Relaxed structures: Ga3AlO6

One point defect at a time was put into Ga3AlO6: O vacancy (site 1 of 2); Ga-on-Al antisite; Al-on-Ga antisite (site 1 of 3). The perfect cell has 40 atoms. Its lattice was held, and the atoms relaxed.

A neutral O vacancy (site 1 of 2) in Ga3AlO6 (R3), 40-atom cell, relaxed in PBE (VASP):
39
Lattice="0 5.7749 4.5017 5.0012 2.8875 -4.5017 -5.0012 2.8875 -4.5017" pbc="T T T"
Ga 0.005 5.763 -7.004
O -0.837 4.506 -5.622
O 1.571 5.705 -5.636
O -0.685 7.182 -5.595
Al -0.051 8.762 -4.821
Al -2.469 4.346 -4.729
Al 2.502 4.322 -4.731
Ga 0.134 5.964 -4.03
O -1.719 3.046 -3.436
O 3.275 3.033 -3.415
O -3.974 4.293 -3.411
O 1.026 4.301 -3.41
O -1.738 5.644 -3.395
O 3.237 5.606 -3.415
O -1.415 8.607 -3.416
O 0.736 9.884 -3.407
Ga 2.224 7.192 -2.768
Ga 0.017 2.879 -2.555
Ga -2.496 7.227 -2.559
Ga -2.486 4.326 -1.91
Ga 2.516 4.328 -1.897
Ga -0.044 8.732 -1.816
O -0.832 1.57 -1.133
O 1.563 2.82 -1.11
O -0.713 4.25 -1.123
O -3.345 5.873 -1.085
O 1.668 5.881 -1.098
O -0.922 7.144 -1.149
O 4.023 7.186 -1.123
O -3.213 8.576 -1.127
O 1.746 8.592 -1.129
Al -0.001 5.754 -0.223
Ga 2.501 7.217 0.231
Ga 0.003 2.868 0.297
Ga -2.499 7.217 0.296
O 0.758 4.476 1.102
O -1.521 5.729 1.067
O 0.733 7.054 1.083
Ga -0.038 5.758 2.588

A neutral Al-on-Ga antisite (site 1 of 3) in Ga3AlO6 (R3), 40-atom cell, relaxed in PBE (VASP):
{"group": "R3", "cell": {"a": 10.002, "c": 13.505}, "sites": [["Al", "3a", 0, 0, 0.1458], ["Al", "3a", 0, 0, 0.3508], ["Al", "9b", 0.1674, 0.8315, 0.6846], ["Ga", "3a", 0, 0, 0.6445], ["Ga", "3a", 0, 0, 0.8558], ["Ga", "9b", 0, 0.4995, 0.645], ["Ga", "9b", 0.0017, 0.5013, 0.8555], ["Ga", "9b", 0.1664, 0.3334, 0.4742], ["O", "9b", 0.0004, 0.1462, 0.2504], ["O", "9b", 0.0015, 0.6497, 0.2536], ["O", "9b", 0.0066, 0.3487, 0.7489], ["O", "9b", 0.0071, 0.8326, 0.0847], ["O", "9b", 0.0082, 0.8484, 0.7499], ["O", "9b", 0.0162, 0.1858, 0.5859], ["O", "9b", 0.1684, 0.483, 0.5857], ["O", "9b", 0.1736, 0.6822, 0.0827]]}
